Relaxed structures: TiSi2

Films of TiSi2 with (100) faces were cut to different thicknesses. Each has the bulk's composition, and bare surfaces. The in-plane lattice was held at the bulk's, and all atoms relaxed.

The (100) surface of TiSi2 (Fddd), 5.9 Å film, relaxed in PBEsol (GPAW):
15
Lattice="5.9061 -0.0012 0 -0.2425 5.9011 0 0 0 17.7573" pbc="T T F"
Ti 0 0 6.54
Si 2.001 1.953 6.532
Si 3.663 3.947 6.532
Si 3.939 0.988 7.674
Ti -0.121 2.951 7.691
Si 1.725 4.912 7.674
Si 0.937 0.976 8.879
Ti 2.832 2.95 8.879
Si 4.727 4.924 8.879
Ti 2.953 -0.001 10.066
Si 4.838 1.924 10.083
Si 0.826 3.976 10.083
Ti 0 0 11.217
Si 1.87 2.079 11.225
Si 3.794 3.821 11.225
